Relaxed structures: CuAgGaBO4

In CuAgGaBO4, every Ag atom was replaced by Na, K or Au. Each began in the structure of CuAgGaBO4, and the atoms and the lattice relaxed within its symmetry.

CuAgGaBO4 (I-4), relaxed in MS1 (VASP):
{"group": "I-4", "cell": {"a": 4.77, "c": 7.409}, "sites": [["Ag", "2d", 0, 0.5, 0.75], ["B", "2c", 0, 0.5, 0.25], ["Cu", "2a", 0, 0, 0], ["Ga", "2b", 0, 0, 0.5], ["O", "8g", 0.1509, 0.2987, 0.3688]]}

CuAgGaBO4 (I-4), relaxed in r2SCAN+D4 (our DFT code):
{"group": "I-4", "cell": {"a": 4.762, "c": 7.267}, "sites": [["Ag", "2d", 0, 0.5, 0.75], ["B", "2c", 0, 0.5, 0.25], ["Cu", "2a", 0, 0, 0], ["Ga", "2b", 0, 0, 0.5], ["O", "8g", 0.1519, 0.2994, 0.3697]]}

NaCuGaBO4 (I-4), relaxed in PBEsol (our DFT code):
{"group": "I-4", "cell": {"a": 4.767, "c": 7.036}, "sites": [["B", "2c", 0, 0.5, 0.25], ["Cu", "2a", 0, 0, 0], ["Ga", "2b", 0, 0, 0.5], ["Na", "2d", 0, 0.5, 0.75], ["O", "8g", 0.1618, 0.2993, 0.3695]]}

NaCuGaBO4 (I-4), relaxed in MS1 (VASP):
{"group": "I-4", "cell": {"a": 4.756, "c": 7.175}, "sites": [["B", "2c", 0, 0.5, 0.25], ["Cu", "2a", 0, 0, 0], ["Ga", "2b", 0, 0, 0.5], ["Na", "2d", 0, 0.5, 0.75], ["O", "8g", 0.159, 0.2962, 0.3679]]}

NaCuGaBO4 (I-4), relaxed in r2SCAN+D4 (our DFT code):
{"group": "I-4", "cell": {"a": 4.765, "c": 7.007}, "sites": [["B", "2c", 0, 0.5, 0.25], ["Cu", "2a", 0, 0, 0], ["Ga", "2b", 0, 0, 0.5], ["Na", "2d", 0, 0.5, 0.75], ["O", "8g", 0.1593, 0.2973, 0.3692]]}

NaCuGaBO4 (I-4), relaxed in HSE06 (our DFT code):
{"group": "I-4", "cell": {"a": 4.754, "c": 7.175}, "sites": [["B", "2c", 0, 0.5, 0.25], ["Cu", "2a", 0, 0, 0], ["Ga", "2b", 0, 0, 0.5], ["Na", "2d", 0, 0.5, 0.75], ["O", "8g", 0.1559, 0.2949, 0.367]]}

KCuGaBO4 (I-4), unstable to distortion according to a learned potential, relaxed in PBEsol (our DFT code):
{"group": "I-4", "cell": {"a": 5.007, "c": 6.778}, "sites": [["B", "2c", 0, 0.5, 0.25], ["Cu", "2a", 0, 0, 0], ["Ga", "2b", 0, 0, 0.5], ["K", "2d", 0, 0.5, 0.75], ["O", "8g", 0.1458, 0.3061, 0.3781]]}

KCuGaBO4 (I-4), unstable to distortion according to a learned potential, relaxed in MS1 (VASP):
{"group": "I-4", "cell": {"a": 5.045, "c": 6.903}, "sites": [["B", "2c", 0, 0.5, 0.25], ["Cu", "2a", 0, 0, 0], ["Ga", "2b", 0, 0, 0.5], ["K", "2d", 0, 0.5, 0.75], ["O", "8g", 0.1386, 0.3029, 0.3769]]}

KCuGaBO4 (I-4), unstable to distortion according to a learned potential, relaxed in r2SCAN+D4 (our DFT code):
{"group": "I-4", "cell": {"a": 5.011, "c": 6.789}, "sites": [["B", "2c", 0, 0.5, 0.25], ["Cu", "2a", 0, 0, 0], ["Ga", "2b", 0, 0, 0.5], ["K", "2d", 0, 0.5, 0.75], ["O", "8g", 0.1414, 0.3036, 0.3775]]}

KCuGaBO4 (I-4), unstable to distortion according to a learned potential, relaxed in HSE06 (our DFT code):
{"group": "I-4", "cell": {"a": 5.015, "c": 6.941}, "sites": [["B", "2c", 0, 0.5, 0.25], ["Cu", "2a", 0, 0, 0], ["Ga", "2b", 0, 0, 0.5], ["K", "2d", 0, 0.5, 0.75], ["O", "8g", 0.1363, 0.3007, 0.375]]}

CuAuGaBO4 (I-4), unstable to distortion according to a learned potential, relaxed in PBEsol (our DFT code):
{"group": "I-4", "cell": {"a": 4.713, "c": 7.542}, "sites": [["Au", "2d", 0, 0.5, 0.75], ["B", "2c", 0, 0.5, 0.25], ["Cu", "2a", 0, 0, 0], ["Ga", "2b", 0, 0, 0.5], ["O", "8g", 0.1539, 0.3022, 0.3685]]}

CuAuGaBO4 (I-4), unstable to distortion according to a learned potential, relaxed in MS1 (VASP):
{"group": "I-4", "cell": {"a": 4.741, "c": 7.593}, "sites": [["Au", "2d", 0, 0.5, 0.75], ["B", "2c", 0, 0.5, 0.25], ["Cu", "2a", 0, 0, 0], ["Ga", "2b", 0, 0, 0.5], ["O", "8g", 0.1491, 0.2995, 0.3679]]}

CuAuGaBO4 (I-4), unstable to distortion according to a learned potential, relaxed in r2SCAN+D4 (our DFT code):
{"group": "I-4", "cell": {"a": 4.734, "c": 7.491}, "sites": [["Au", "2d", 0, 0.5, 0.75], ["B", "2c", 0, 0.5, 0.25], ["Cu", "2a", 0, 0, 0], ["Ga", "2b", 0, 0, 0.5], ["O", "8g", 0.1491, 0.2997, 0.3685]]}

CuAuGaBO4 (I-4), unstable to distortion according to a learned potential, relaxed in HSE06 (our DFT code):
{"group": "I-4", "cell": {"a": 4.734, "c": 7.592}, "sites": [["Au", "2d", 0, 0.5, 0.75], ["B", "2c", 0, 0.5, 0.25], ["Cu", "2a", 0, 0, 0], ["Ga", "2b", 0, 0, 0.5], ["O", "8g", 0.1461, 0.2958, 0.366]]}

NaCuGaBO4 (I-4), held on the lattice of CuAgGaBO4, relaxed in r2SCAN (our DFT code):
{"group": "I-4", "cell": {"a": 4.769, "c": 7.317}, "sites": [["B", "2c", 0, 0.5, 0.25], ["Cu", "2a", 0, 0, 0], ["Ga", "2b", 0, 0, 0.5], ["Na", "2d", 0, 0.5, 0.75], ["O", "8g", 0.1561, 0.2951, 0.367]]}

NaCuGaBO4 (I-4), held on the lattice of CuAgGaBO4, relaxed in PBEsol (our DFT code):
{"group": "I-4", "cell": {"a": 4.732, "c": 7.362}, "sites": [["B", "2c", 0, 0.5, 0.25], ["Cu", "2a", 0, 0, 0], ["Ga", "2b", 0, 0, 0.5], ["Na", "2d", 0, 0.5, 0.75], ["O", "8g", 0.1604, 0.2967, 0.3668]]}

NaCuGaBO4 (I-4), held on the lattice of CuAgGaBO4, relaxed in MS1 (VASP):
{"group": "I-4", "cell": {"a": 4.77, "c": 7.408}, "sites": [["B", "2c", 0, 0.5, 0.25], ["Cu", "2a", 0, 0, 0], ["Ga", "2b", 0, 0, 0.5], ["Na", "2d", 0, 0.5, 0.75], ["O", "8g", 0.156, 0.2945, 0.3663]]}

NaCuGaBO4 (I-4), held on the lattice of CuAgGaBO4, relaxed in r2SCAN+D4 (our DFT code):
{"group": "I-4", "cell": {"a": 4.761, "c": 7.268}, "sites": [["B", "2c", 0, 0.5, 0.25], ["Cu", "2a", 0, 0, 0], ["Ga", "2b", 0, 0, 0.5], ["Na", "2d", 0, 0.5, 0.75], ["O", "8g", 0.157, 0.2953, 0.3672]]}

NaCuGaBO4 (I-4), held on the lattice of CuAgGaBO4, relaxed in HSE06 (our DFT code):
{"group": "I-4", "cell": {"a": 4.766, "c": 7.388}, "sites": [["B", "2c", 0, 0.5, 0.25], ["Cu", "2a", 0, 0, 0], ["Ga", "2b", 0, 0, 0.5], ["Na", "2d", 0, 0.5, 0.75], ["O", "8g", 0.153, 0.2934, 0.3657]]}
